Crystal record: Bi2RuAlO6 (R-3m)

This crystal was modelled from Bi2RuFeO6 (R-3m; itself made from BiFeO3 by substitution) by replacing Fe by Al.

Structure relaxed by r2SCAN in the program VASP. Relaxed separately: PBEsol (GPAW) and the machine-learned potential MACE-MPA-0.

Computing times, on virtual CPUs of a shared Intel Xeon server
Method | k-points | One run
r2SCAN (VASP) | 7×7×7 | not given
PBEsol (GPAW) | 7×7×7 | 1.9 min on 8 CPUs
rSCAN (VASP) | 7×7×7 | not given
MACE-MPA-0 | n/a | under 1 s on 1 CPU
One run is the wall time to compute the 10-atom cell from scratch, at fixed geometry with those k-points, plus any analysis of its bands, orbitals and charges, which differs between methods.

A machine-learned potential finds that this structure, once disturbed, distorts and gains at least 32 meV per atom. r2SCAN often misses the gap of magnetic compounds like this one. The density of states is a broadened average over interpolated bands, and can be 20% or more from the value at the Fermi level itself. The spins were started parallel, and another order may lie lower.

Property | Method and value
Formation energy (eV/atom) | r2SCAN gives −1.610, PBEsol gives −1.479
Spin moment per atom (μB) | r2SCAN gives 0.10, PBEsol gives 0.10
Volume per atom (Å³) | r2SCAN gives 12.03, PBEsol gives 11.84, MACE-MPA-0 gives 12.55
Density of states at E_F (states/eV per atom) | r2SCAN gives 0.29, PBEsol gives 0.32

It has no band gap in r2SCAN, and the states at the Fermi level are mainly Ru d.

At 0 K, MACE-MPA-0 finds it unstable, with imaginary vibration at the zone centre (down to 174i cm⁻¹).

The crystal is trigonal (R-3m). Its primitive cell in extended XYZ format, in Å:
10
Lattice="2.7031 1.5606 4.7517 -2.7031 1.5606 4.7517 0 -3.1213 4.7517" pbc="T T T"
O 0 1.616 8.126
O -1.4 -0.808 8.126
O 1.4 -0.808 8.126
O 0 -1.616 6.128
O 1.4 0.808 6.128
O -1.4 0.808 6.128
Al 0 0 7.127
Ru 0 0 0
Bi 0 0 11.106
Bi 0 0 3.149